CaNb2Ru3 (P4/mmm)

This crystal was modelled from YNb2Ru3 (P4/mmm) by replacing Y by Ca.

Method
PBEsol: plane-wave DFT (our DFT code), gave the structure
PET-OMat-S: machine-learned potential, relaxed for itself

Computing times, on virtual CPUs of a shared AMD EPYC server
Method | k-points | One run
PBEsol (our DFT code) | 11×11×4 | 18 s on 1 CPU
r2SCAN (our DFT code) | 11×11×4 | 34 s on 1 CPU
OFR2 (VASP) | 11×11×4 | not given
HSE06 (our DFT code) | 9×9×3 | 38 s on 4 CPUs
PET-OMat-S | n/a | under 1 s on 1 CPU
One run is the wall time to compute the 6-atom cell from scratch, at fixed geometry with those k-points, plus any analysis of its bands, orbitals and charges, which differs between methods.

The plasma energy is the unscreened one, from the bands' slopes on the Fermi surface, which was sampled on a fine grid of its own, and not on the k-mesh. It is not the plasmon's energy, which is shifted by transitions between bands. Among metals that have been measured, Drude fits to optical data mostly come within 10% of such values for simple and noble metals. They are up to about 40% lower for transition metals and their compounds, and lower still for strongly correlated ones. The mean over directions is a root mean square. The resistivity is only the part that phonons cause in a perfect, ordered crystal, by the Boltzmann equation with harmonic phonons and no thermal expansion. In tests, half of 74 compounds measured 1.1 to 2 times r2SCAN's value, or 1.2 to 2.1 times PBEsol's, in part from their defects. A quarter measured more, carbides often several times as much, and a few about a third less than was computed. The mean over directions is the inverse of the mean conductivity, and is near a polycrystal's value.

Properties
Method | Formation energy (eV/atom) | Volume per atom (Å³) | Resistivity from phonons at 300 K (mean over directions), in μΩ cm | Drude plasma energy (mean over directions), in eV
PBEsol | −0.163 | 16.82 | 27.0 | 2.51
PET-OMat-S | −0.155 | 17.57 | n/a | n/a

It has no band gap in PBEsol, and the states at the Fermi level are mainly Ru d and Nb d. It has none in HSE06 either.

Stability
At 0 K, PBEsol finds no imaginary vibration in a supercell of 192 atoms.

Structure
The crystal is tetragonal (P4/mmm). Its primitive cell in extended XYZ format, in Å:
6
Lattice="3.1616 0 0 0 3.1616 0 0 0 10.0972" pbc="T T T"
Ca 0 0 0
Nb 0 0 3.421
Nb 0 0 6.676
Ru 1.581 1.581 5.049
Ru 1.581 1.581 2.077
Ru 1.581 1.581 8.02